Relaxed structures: InAl2P3

Hydrostatic pressure was applied to InAl2P3. The atoms and the lattice relaxed at each pressure.

InAl2P3 (Imm2), relaxed in r2SCAN (VASP):
{"group": "Imm2", "cell": {"a": 3.963, "b": 11.892, "c": 5.613}, "sites": [["Al", "4d", 0, 0.331, 0.9999], ["In", "2a", 0, 0, 0.9991], ["P", "2b", 0, 0.5, 0.779], ["P", "4d", 0, 0.1756, 0.736]]}

InAl2P3 (Imm2), at 1 GPa, relaxed in r2SCAN (VASP):
{"group": "Imm2", "cell": {"a": 3.948, "b": 11.846, "c": 5.591}, "sites": [["Al", "4d", 0, 0.331, 0], ["In", "2a", 0, 0, 0.9989], ["P", "2b", 0, 0.5, 0.7791], ["P", "4d", 0, 0.1756, 0.736]]}

InAl2P3 (Imm2), at 1 GPa, relaxed in PBEsol (VASP):
{"group": "Imm2", "cell": {"a": 3.944, "b": 11.824, "c": 5.576}, "sites": [["Al", "4d", 0, 0.3311, 0.9998], ["In", "2a", 0, 0, 0.0011], ["P", "2b", 0, 0.5, 0.2223], ["P", "4d", 0, 0.1752, 0.2635]]}

InAl2P3 (Imm2), at 2 GPa, relaxed in r2SCAN (VASP):
{"group": "Imm2", "cell": {"a": 3.933, "b": 11.803, "c": 5.57}, "sites": [["Al", "4d", 0, 0.331, 0.0001], ["In", "2a", 0, 0, 0.9987], ["P", "2b", 0, 0.5, 0.7792], ["P", "4d", 0, 0.1757, 0.7359]]}

InAl2P3 (Imm2), at 2 GPa, relaxed in PBEsol (VASP):
{"group": "Imm2", "cell": {"a": 3.929, "b": 11.779, "c": 5.554}, "sites": [["Al", "4d", 0, 0.3311, 0.0003], ["In", "2a", 0, 0, 0.9987], ["P", "2b", 0, 0.5, 0.7778], ["P", "4d", 0, 0.1752, 0.7364]]}

InAl2P3 (Imm2), at 3 GPa, relaxed in r2SCAN (VASP):
{"group": "Imm2", "cell": {"a": 3.919, "b": 11.761, "c": 5.55}, "sites": [["Al", "4d", 0, 0.331, 0.9998], ["In", "2a", 0, 0, 0.0014], ["P", "2b", 0, 0.5, 0.2207], ["P", "4d", 0, 0.1757, 0.2641]]}

InAl2P3 (Imm2), at 3 GPa, relaxed in PBEsol (VASP):
{"group": "Imm2", "cell": {"a": 3.915, "b": 11.737, "c": 5.533}, "sites": [["Al", "4d", 0, 0.3311, 0.9996], ["In", "2a", 0, 0, 0.0014], ["P", "2b", 0, 0.5, 0.2221], ["P", "4d", 0, 0.1752, 0.2637]]}

InAl2P3 (Imm2), at 4 GPa, relaxed in r2SCAN (VASP):
{"group": "Imm2", "cell": {"a": 3.906, "b": 11.722, "c": 5.53}, "sites": [["Al", "4d", 0, 0.331, 0.0003], ["In", "2a", 0, 0, 0.9984], ["P", "2b", 0, 0.5, 0.7794], ["P", "4d", 0, 0.1757, 0.7359]]}

InAl2P3 (Imm2), at 4 GPa, relaxed in PBEsol (VASP):
{"group": "Imm2", "cell": {"a": 3.901, "b": 11.696, "c": 5.513}, "sites": [["Al", "4d", 0, 0.3311, 0.0005], ["In", "2a", 0, 0, 0.9984], ["P", "2b", 0, 0.5, 0.778], ["P", "4d", 0, 0.1753, 0.7363]]}
